Relaxed structures: W3MoO12

A uniaxial stress strained W3MoO12 along [110]. Positive strain is tensile. Indices refer to the conventional cell of the ordered crystal (I4mm). On the tetragonal axes of the simpler crystal in which Mo and W aren't told apart, [110] is of the type <100>. The atoms and the rest of the lattice relaxed, so that the only stress is the imposed one.

W3MoO12 (I4mm), unstable to distortion according to a learned potential, relaxed in r2SCAN (VASP):
{"group": "I4mm", "cell": {"a": 7.511, "c": 7.964}, "sites": [["Mo", "2a", 0, 0, 0.2135], ["O", "2a", 0, 0, 0.4956], ["O", "2a", 0, 0, 0.9974], ["O", "4b", 0, 0.5, 0.0048], ["O", "8d", 0, 0.2494, 0.2492], ["O", "8d", 0, 0.2498, 0.7509], ["W", "2a", 0, 0, 0.7142], ["W", "4b", 0, 0.5, 0.2845]]}

W3MoO12 (I4mm), -0.8% uniaxial strain along [110], relaxed in r2SCAN (VASP):
{"group": "Fmm2", "cell": {"a": 10.537, "b": 10.664, "c": 7.98}, "sites": [["Mo", "4a", 0, 0, 0.2127], ["O", "4a", 0, 0, 0.4954], ["O", "4a", 0, 0, 0.9972], ["O", "8b", 0.25, 0.25, 0.0051], ["O", "16e", 0.1247, 0.1247, 0.2492], ["O", "16e", 0.1249, 0.1249, 0.7509], ["W", "4a", 0, 0, 0.7133], ["W", "8b", 0.25, 0.25, 0.2854]]}

W3MoO12 (I4mm), -0.8% uniaxial strain along [110], relaxed in PBEsol (VASP):
{"group": "Fmm2", "cell": {"a": 10.556, "b": 10.686, "c": 7.889}, "sites": [["Mo", "4a", 0, 0, 0.2155], ["O", "4a", 0, 0, 0.4941], ["O", "4a", 0, 0, 0.9958], ["O", "8b", 0.25, 0.25, 0.0064], ["O", "16e", 0.1246, 0.1246, 0.2493], ["O", "16e", 0.1249, 0.1249, 0.7509], ["W", "4a", 0, 0, 0.7162], ["W", "8b", 0.25, 0.25, 0.2823]]}

W3MoO12 (I4mm), -1.6% uniaxial strain along [110], relaxed in r2SCAN (VASP):
{"group": "Fmm2", "cell": {"a": 10.452, "b": 10.705, "c": 7.997}, "sites": [["Mo", "4a", 0, 0, 0.2119], ["O", "4a", 0, 0, 0.4951], ["O", "4a", 0, 0, 0.9969], ["O", "8b", 0.25, 0.25, 0.0053], ["O", "16e", 0.1247, 0.1247, 0.2492], ["O", "16e", 0.1249, 0.1249, 0.7509], ["W", "4a", 0, 0, 0.7125], ["W", "8b", 0.25, 0.25, 0.2862]]}

W3MoO12 (I4mm), -1.6% uniaxial strain along [110], relaxed in PBEsol (VASP):
{"group": "Fmm2", "cell": {"a": 10.471, "b": 10.73, "c": 7.903}, "sites": [["Mo", "4a", 0, 0, 0.2147], ["O", "4a", 0, 0, 0.4938], ["O", "4a", 0, 0, 0.9955], ["O", "8b", 0.25, 0.25, 0.0067], ["O", "16e", 0.1246, 0.1246, 0.2493], ["O", "16e", 0.1249, 0.1249, 0.7509], ["W", "4a", 0, 0, 0.7154], ["W", "8b", 0.25, 0.25, 0.2831]]}

W3MoO12 (I4mm), -2.4% uniaxial strain along [110], relaxed in r2SCAN (VASP):
{"group": "Fmm2", "cell": {"a": 10.367, "b": 10.747, "c": 8.014}, "sites": [["Mo", "4a", 0, 0, 0.2112], ["O", "4a", 0, 0, 0.4948], ["O", "4a", 0, 0, 0.9967], ["O", "8b", 0.25, 0.25, 0.0055], ["O", "16e", 0.1247, 0.1247, 0.2492], ["O", "16e", 0.1249, 0.1249, 0.7509], ["W", "4a", 0, 0, 0.7117], ["W", "8b", 0.25, 0.25, 0.2871]]}

W3MoO12 (I4mm), -2.4% uniaxial strain along [110], relaxed in PBEsol (VASP):
{"group": "Fmm2", "cell": {"a": 10.386, "b": 10.775, "c": 7.916}, "sites": [["Mo", "4a", 0, 0, 0.2139], ["O", "4a", 0, 0, 0.4935], ["O", "4a", 0, 0, 0.9953], ["O", "8b", 0.25, 0.25, 0.0069], ["O", "16e", 0.1246, 0.1246, 0.2493], ["O", "16e", 0.1249, 0.1249, 0.7509], ["W", "4a", 0, 0, 0.7146], ["W", "8b", 0.25, 0.25, 0.284]]}

W3MoO12 (I4mm), -2.4% uniaxial strain along [110], other dimensions held, relaxed in r2SCAN (VASP):
{"group": "Fmm2", "cell": {"a": 10.367, "b": 10.622, "c": 7.962}, "sites": [["Mo", "4a", 0, 0, 0.2099], ["O", "4a", 0, 0, 0.4922], ["O", "4a", 0, 0, 0.9941], ["O", "8b", 0.25, 0.25, 0.0081], ["O", "16e", 0.1246, 0.1246, 0.2492], ["O", "16e", 0.1249, 0.1249, 0.751], ["W", "4a", 0, 0, 0.7104], ["W", "8b", 0.25, 0.25, 0.2882]]}

W3MoO12 (I4mm), -2.4% uniaxial strain along [110], other dimensions held, relaxed in PBEsol (VASP):
{"group": "Fmm2", "cell": {"a": 10.386, "b": 10.641, "c": 7.876}, "sites": [["Mo", "4a", 0, 0, 0.2124], ["O", "4a", 0, 0, 0.491], ["O", "4a", 0, 0, 0.9928], ["O", "8b", 0.25, 0.25, 0.0094], ["O", "16e", 0.1246, 0.1245, 0.2493], ["O", "16e", 0.1249, 0.1249, 0.751], ["W", "4a", 0, 0, 0.713], ["W", "8b", 0.25, 0.25, 0.2854]]}
